Relaxed structures: BaPdO3

In BaPdO3, every Ba atom was replaced by Ca or Sr. Each began in the structure of BaPdO3, and the atoms and the lattice relaxed within its symmetry.

BaPdO3 (C2/m), relaxed in r2SCAN+D3(BJ)-ATM (our DFT code):
{"group": "C2/m", "cell": {"a": 9.961, "b": 5.679, "c": 5.303, "beta": 99.88}, "sites": [["Ba", "4i", 0.1677, 0.5, 0.7389], ["O", "4i", 0.1544, 0, 0.8016], ["O", "8j", 0.0778, 0.2307, 0.2771], ["Pd", "2a", 0, 0, 0], ["Pd", "2c", 0, 0, 0.5]]}

BaPdO3 (C2/m), relaxed in vdW-DF (SIESTA):
{"group": "C2/m", "cell": {"a": 10.163, "b": 5.806, "c": 5.449, "beta": 98.95}, "sites": [["Ba", "4i", 0.1677, 0.5, 0.7431], ["O", "4i", 0.1555, 0, 0.7977], ["O", "8j", 0.0781, 0.2327, 0.2749], ["Pd", "2a", 0, 0, 0], ["Pd", "2c", 0, 0, 0.5]]}

CaPdO3 (C2/m), unstable to distortion according to a learned potential, relaxed in PBEsol (our DFT code):
{"group": "C2/m", "cell": {"a": 9.453, "b": 5.202, "c": 5.325, "beta": 108.25}, "sites": [["Ca", "4i", 0.1836, 0.5, 0.7034], ["O", "4i", 0.1668, 0, 0.844], ["O", "8j", 0.0874, 0.2433, 0.3032], ["Pd", "2a", 0, 0, 0], ["Pd", "2c", 0, 0, 0.5]]}

CaPdO3 (C2/m), unstable to distortion according to a learned potential, relaxed in r2SCAN+D3(BJ)-ATM (our DFT code):
{"group": "C2/m", "cell": {"a": 9.405, "b": 5.222, "c": 5.316, "beta": 107.81}, "sites": [["Ca", "4i", 0.1806, 0.5, 0.7076], ["O", "4i", 0.168, 0, 0.8426], ["O", "8j", 0.0869, 0.2444, 0.302], ["Pd", "2a", 0, 0, 0], ["Pd", "2c", 0, 0, 0.5]]}

CaPdO3 (C2/m), unstable to distortion according to a learned potential, relaxed in vdW-DF (SIESTA):
{"group": "C2/m", "cell": {"a": 9.552, "b": 5.324, "c": 5.473, "beta": 107.06}, "sites": [["Ca", "4i", 0.1781, 0.5, 0.7167], ["O", "4i", 0.1693, 0, 0.8395], ["O", "8j", 0.0863, 0.2471, 0.3002], ["Pd", "2a", 0, 0, 0], ["Pd", "2c", 0, 0, 0.5]]}

SrPdO3 (C2/m), relaxed in PBEsol (our DFT code):
{"group": "C2/m", "cell": {"a": 9.604, "b": 5.378, "c": 5.344, "beta": 104.91}, "sites": [["O", "4i", 0.1615, 0, 0.8264], ["O", "8j", 0.0813, 0.2396, 0.2916], ["Pd", "2a", 0, 0, 0], ["Pd", "2c", 0, 0, 0.5], ["Sr", "4i", 0.1729, 0.5, 0.7228]]}

SrPdO3 (C2/m), relaxed in r2SCAN+D3(BJ)-ATM (our DFT code):
{"group": "C2/m", "cell": {"a": 9.617, "b": 5.411, "c": 5.326, "beta": 104.27}, "sites": [["O", "4i", 0.1617, 0, 0.8241], ["O", "8j", 0.0814, 0.2397, 0.2903], ["Pd", "2a", 0, 0, 0], ["Pd", "2c", 0, 0, 0.5], ["Sr", "4i", 0.1715, 0.5, 0.7254]]}

SrPdO3 (C2/m), relaxed in vdW-DF (SIESTA):
{"group": "C2/m", "cell": {"a": 9.815, "b": 5.529, "c": 5.477, "beta": 103.68}, "sites": [["O", "4i", 0.1626, 0, 0.822], ["O", "8j", 0.0814, 0.2415, 0.2892], ["Pd", "2a", 0, 0, 0], ["Pd", "2c", 0, 0, 0.5], ["Sr", "4i", 0.171, 0.5, 0.7307]]}

SrPdO3 (C2/m), held on the lattice of BaPdO3, relaxed in r2SCAN (our DFT code):
{"group": "C2/m", "cell": {"a": 10.012, "b": 5.701, "c": 5.317, "beta": 100.19}, "sites": [["O", "4i", 0.1551, 0, 0.8062], ["O", "8j", 0.0793, 0.2297, 0.2818], ["Pd", "2a", 0, 0, 0], ["Pd", "2c", 0, 0, 0.5], ["Sr", "4i", 0.1747, 0.5, 0.7256]]}

SrPdO3 (C2/m), held on the lattice of BaPdO3, relaxed in PBEsol (our DFT code):
{"group": "C2/m", "cell": {"a": 9.943, "b": 5.628, "c": 5.337, "beta": 101.77}, "sites": [["O", "4i", 0.1557, 0, 0.8133], ["O", "8j", 0.0801, 0.2303, 0.286], ["Pd", "2a", 0, 0, 0], ["Pd", "2c", 0, 0, 0.5], ["Sr", "4i", 0.1771, 0.5, 0.72]]}

SrPdO3 (C2/m), held on the lattice of BaPdO3, relaxed in r2SCAN+D3(BJ)-ATM (our DFT code):
{"group": "C2/m", "cell": {"a": 9.961, "b": 5.679, "c": 5.304, "beta": 99.93}, "sites": [["O", "4i", 0.1559, 0, 0.8051], ["O", "8j", 0.0793, 0.2311, 0.2808], ["Pd", "2a", 0, 0, 0], ["Pd", "2c", 0, 0, 0.5], ["Sr", "4i", 0.1735, 0.5, 0.7281]]}

SrPdO3 (C2/m), held on the lattice of BaPdO3, relaxed in vdW-DF (SIESTA):
{"group": "C2/m", "cell": {"a": 10.163, "b": 5.806, "c": 5.45, "beta": 98.98}, "sites": [["O", "4i", 0.1572, 0, 0.8017], ["O", "8j", 0.0791, 0.2336, 0.2782], ["Pd", "2a", 0, 0, 0], ["Pd", "2c", 0, 0, 0.5], ["Sr", "4i", 0.1714, 0.5, 0.7371]]}
